Relaxed structures: HfSnS3Se

In HfSnS3Se, one Hf atom in 4 was replaced by Zr or Nb. All runs used one cell of 24 atoms, in which the atoms and the lattice relaxed.

HfSnS3Se (P3m1), relaxed in PBE+D3(BJ) (VASP):
{"group": "P3m1", "cell": {"a": 3.662, "c": 11.703}, "sites": [["Hf", "1b", "1/3", "2/3", 0.4916], ["S", "1a", 0, 0, 0.1282], ["S", "1c", "2/3", "1/3", 0.372], ["S", "1c", "2/3", "1/3", 0.8754], ["Se", "1a", 0, 0, 0.6309], ["Sn", "1b", "1/3", "2/3", 0.0019]]}

Zr substituting for Hf in HfSnS3Se (P3m1), 1 in 4, relaxed in PBE+D3(BJ) (VASP):
{"group": "P3m1", "cell": {"a": 7.333, "c": 11.685}, "sites": [["Hf", "3d", 0.0002, 0.5001, 0.5083], ["S", "1b", "1/3", "2/3", 0.8718], ["S", "1c", "2/3", "1/3", 0.1247], ["S", "1c", "2/3", "1/3", 0.6277], ["S", "3d", 0.1666, 0.3332, 0.1247], ["S", "3d", 0.1685, 0.337, 0.6287], ["S", "3d", 0.3334, 0.1667, 0.8717], ["Se", "1b", "1/3", "2/3", 0.3685], ["Se", "3d", 0.3347, 0.1674, 0.3685], ["Sn", "1a", 0, 0, 0.998], ["Sn", "3d", 0.5, 0, 0.9982], ["Zr", "1a", 0, 0, 0.5093]]}

Nb substituting for Hf in HfSnS3Se (P3m1), 1 in 4, spin-polarized, relaxed in PBE+D3(BJ) (VASP):
{"group": "P3m1", "cell": {"a": 7.254, "c": 11.665}, "sites": [["Hf", "3d", 0.0011, 0.5005, 0.5104], ["Nb", "1a", 0, 0, 0.5041], ["S", "1b", "1/3", "2/3", 0.8698], ["S", "1c", "2/3", "1/3", 0.1259], ["S", "1c", "2/3", "1/3", 0.631], ["S", "3d", 0.1626, 0.3252, 0.6292], ["S", "3d", 0.1666, 0.3333, 0.1258], ["S", "3d", 0.3332, 0.1666, 0.8699], ["Se", "1b", "1/3", "2/3", 0.3686], ["Se", "3d", 0.33, 0.165, 0.368], ["Sn", "1a", 0, 0, 0.9977], ["Sn", "3d", 0.5, 0, 0.9977]]}
